Relaxed structures: Ge3C

One point defect at a time was put into Ge3C: Ge vacancy (next to 3 C); Ge vacancy (next to 1 C); C interstitial. The perfect cell has 32 atoms. Its lattice was held, and the atoms relaxed.

A neutral C interstitial in Ge3C (P63mc), 32-atom cell, relaxed in PBEsol (GPAW):
33
Lattice="3.5937 -6.2245 0 -7.1875 0 0 0 0 -12.2242" pbc="T T T"
Ge -3.007 -5.88 -11.258
Ge 1.687 -3.178 -11.082
Ge -1.734 -2.928 -11.086
Ge -3.412 -0.042 -11.087
Ge -1.268 -0.726 -10.367
Ge -0.097 -4.208 -9.963
Ge -3.559 -3.935 -9.996
Ge -5.199 -1.116 -9.998
C -1.223 -0.704 -8.458
C -0.04 -4.175 -7.956
C -3.565 -4.129 -8.003
C -5.359 -1.025 -8.004
C -2.259 -1.306 -7.809
Ge -3.374 -6.098 -7.503
Ge 1.777 -3.125 -7.443
Ge -1.896 -3.208 -7.342
Ge -3.727 -0.041 -7.343
Ge -5.365 -3.098 -4.998
Ge -0.027 -0.016 -5.049
Ge -0.023 -6.212 -4.935
Ge -1.795 -3.139 -4.934
Ge -1.834 -5.209 -3.889
Ge 1.807 -5.172 -3.908
Ge -3.583 -2.07 -3.868
Ge 0.02 -2.074 -3.908
C -1.746 -5.158 -1.919
C 1.84 -5.164 -1.895
C -3.569 -2.061 -1.864
C 0.042 -2.049 -1.895
Ge -3.513 -6.178 -1.365
Ge 0.029 -6.198 -1.31
Ge -5.362 -3.096 -1.31
Ge -1.759 -3.1 -1.31
